Relaxed structures: Li2Zn2PAs

Films of Li2Zn2PAs with (11-20) faces were cut to different thicknesses. Each has the bulk's composition, and bare surfaces. Indices refer to the conventional cell of the ordered crystal (R3m). On the cubic axes of the simpler crystal in which P and As aren't told apart, (11-20) is of the type {110}. The in-plane lattice was held at the bulk's, and all atoms relaxed.

The (11-20) surface of Li2Zn2PAs (R3m), 4.1 Å film, relaxed in PBE (GPAW):
12
Lattice="7.1793 -0.0001 0 -2.3945 6.7705 0 0 0 15.0723" pbc="T T F"
Li 3.618 2.434 6.231
As -1.084 3.296 6.337
Li -1.098 5.931 6.329
P 1.303 6.704 6.603
Zn 1.043 4.382 6.984
Zn 5.785 0.949 7.1
Zn 4.588 4.335 7.972
Zn 2.241 0.997 8.088
P 2.5 3.319 8.469
Li 0.099 2.546 8.743
As -2.282 6.681 8.735
Li 2.421 5.819 8.841

The (11-20) surface of Li2Zn2PAs (R3m), 6.2 Å film, relaxed in PBE (GPAW):
18
Lattice="7.1793 -0.0001 0 -2.3945 6.7705 0 0 0 17.1446" pbc="T T F"
As -1.171 3.368 6.322
Li -1.135 5.99 6.278
Li 3.526 2.482 6.37
P 1.247 6.735 6.474
Zn 5.738 0.987 6.89
Zn 0.982 4.414 6.949
Zn 2.6 0.754 8.572
Li 0.096 2.471 8.572
P 2.486 3.316 8.572
Zn 4.91 4.074 8.572
Li 2.501 5.847 8.572
As -2.262 6.675 8.572
Zn 0.982 4.414 10.196
Zn 5.738 0.987 10.255
P 1.247 6.735 10.671
Li 3.526 2.482 10.774
As -1.171 3.368 10.823
Li -1.135 5.99 10.867

The (11-20) surface of Li2Zn2PAs (R3m), 8.3 Å film, relaxed in PBE (GPAW):
24
Lattice="7.1793 -0.0001 0 -2.3945 6.7705 0 0 0 19.2169" pbc="T T F"
Li 3.52 2.489 6.349
As -1.164 3.367 6.31
Li -1.153 5.988 6.304
P 1.223 6.749 6.548
Zn 5.72 0.995 6.917
Zn 0.982 4.423 6.963
Zn 4.832 4.141 8.438
Zn 2.507 0.815 8.547
P 2.462 3.345 8.519
Li 0.084 2.493 8.566
As -2.317 6.706 8.551
Li 2.439 5.883 8.662
Li 3.636 2.498 10.555
As -1.12 3.321 10.666
Zn 1.31 4.2 10.67
Li -1.113 5.878 10.651
P 1.264 6.73 10.698
Zn 6.029 0.756 10.779
Zn 2.179 1.038 12.254
Zn 4.523 4.381 12.3
P 2.421 3.364 12.669
Li 0.045 2.602 12.913
Li 2.322 5.874 12.868
As -2.361 6.752 12.907
